Relaxed structures: WMoN

Films of WMoN with (11-20) faces were cut to different thicknesses. Each has the bulk's composition, and bare surfaces. The in-plane lattice was held at the bulk's, and all atoms relaxed.

WMoN (R3m), relaxed in PBEsol (VASP):
{"group": "R3m", "cell": {"a": 2.875, "c": 14.912}, "sites": [["Mo", "3a", 0, 0, 0.7574], ["N", "3a", 0, 0, 0.0001], ["W", "3a", 0, 0, 0.2426]]}

The (11-20) surface of WMoN (R3m), 4.3 Å film, relaxed in PBEsol (VASP):
9
Lattice="5.2404 0 0 -1.5772 4.7232 0 0 0 15.8749" pbc="T T F"
N -0.738 2.421 6.316
W 0.891 1.419 6.622
Mo 2.765 3.261 6.668
N 0.034 0.071 7.937
Mo 3.421 1.015 7.937
W 0.121 3.605 7.937
Mo 2.765 3.261 9.207
W 0.891 1.419 9.253
N -0.738 2.421 9.559

The (11-20) surface of WMoN (R3m), 5.7 Å film, relaxed in PBEsol (VASP):
12
Lattice="5.2404 0 0 -1.5772 4.7232 0 0 0 17.3123" pbc="T T F"
N -0.775 2.349 6.452
Mo 2.793 3.342 6.639
W 0.917 1.394 6.728
Mo 3.437 1.063 7.889
W 0.193 3.678 7.867
N 3.635 4.705 7.914
W 0.982 1.316 9.445
N 4.423 2.343 9.399
Mo 2.649 3.425 9.423
W 0.128 3.756 10.584
Mo 3.582 0.98 10.673
N -1.563 4.71 10.86

The (11-20) surface of WMoN (R3m), 7.2 Å film, relaxed in PBEsol (VASP):
15
Lattice="5.2404 0 0 -1.5772 4.7232 0 0 0 18.7497" pbc="T T F"
N -0.757 2.351 6.353
Mo 2.835 3.376 6.611
W 0.884 1.358 6.66
Mo 3.436 1.122 7.894
W 0.193 3.606 7.904
N 3.643 4.718 7.956
W 1.004 1.25 9.375
N 4.439 2.37 9.375
Mo 2.607 3.464 9.375
W 0.193 3.606 10.845
N 3.643 4.718 10.794
Mo 3.436 1.122 10.856
W 0.884 1.358 12.09
Mo 2.835 3.376 12.138
N -0.757 2.351 12.396
